Relaxed structures: ZrIrSi

The crystal structure of ZrIrSi was changed from P-62m to P21/m or Pnma. The composition was held, and the atoms and the lattice relaxed within each structure's symmetry.

ZrIrSi (P-62m), relaxed in r2SCAN+SOC:
{"group": "P-62m", "cell": {"a": 6.459, "c": 3.973}, "sites": [["Ir", "3g", 0, 0.2472, 0.5], ["Si", "1a", 0, 0, 0], ["Si", "2d", "1/3", "2/3", 0.5], ["Zr", "3f", 0, 0.5748, 0]]}

ZrIrSi (P21/m), relaxed in r2SCAN:
{"group": "P2_1/m", "cell": {"a": 6.567, "b": 3.906, "c": 11.267, "beta": 90.33}, "sites": [["Ir", "2e", 0.0223, 0.75, 0.5932], ["Ir", "2e", 0.151, 0.75, 0.9581], ["Ir", "2e", 0.3524, 0.25, 0.2944], ["Si", "2e", 0.2256, 0.25, 0.0795], ["Si", "2e", 0.2273, 0.75, 0.4111], ["Si", "2e", 0.2796, 0.75, 0.7504], ["Zr", "2e", 0.0099, 0.75, 0.2054], ["Zr", "2e", 0.3412, 0.25, 0.5758], ["Zr", "2e", 0.4799, 0.25, 0.878]]}

ZrIrSi (P21/m), relaxed in PBEsol:
{"group": "P2_1/m", "cell": {"a": 6.544, "b": 3.867, "c": 11.227, "beta": 90.47}, "sites": [["Ir", "2e", 0.0187, 0.75, 0.5932], ["Ir", "2e", 0.1501, 0.75, 0.9583], ["Ir", "2e", 0.3541, 0.25, 0.2951], ["Si", "2e", 0.2278, 0.25, 0.0805], ["Si", "2e", 0.2287, 0.75, 0.4124], ["Si", "2e", 0.2777, 0.75, 0.7507], ["Zr", "2e", 0.0129, 0.75, 0.2061], ["Zr", "2e", 0.3429, 0.25, 0.5767], ["Zr", "2e", 0.4782, 0.25, 0.8794]]}
